Relaxed structures: InAu2BiSb2

In InAu2BiSb2, every Au atom was replaced by Ni, Cu, Pd or Ag. Each began in the structure of InAu2BiSb2, and the atoms and the lattice relaxed within its symmetry.

InNi2BiSb2 (R3m), held on the lattice of InAu2BiSb2, relaxed in PBE (VASP) (doubtful: the result may have an error that comes from the set-up or the analysis):
{"group": "R3m", "cell": {"a": 4.623, "c": 26.529}, "sites": [["Bi", "3a", 0, 0, 0.6419], ["In", "3a", 0, 0, 0.1243], ["Ni", "3a", 0, 0, 0.0211], ["Ni", "3a", 0, 0, 0.4805], ["Sb", "3a", 0, 0, 0.3816], ["Sb", "3a", 0, 0, 0.8506]]}
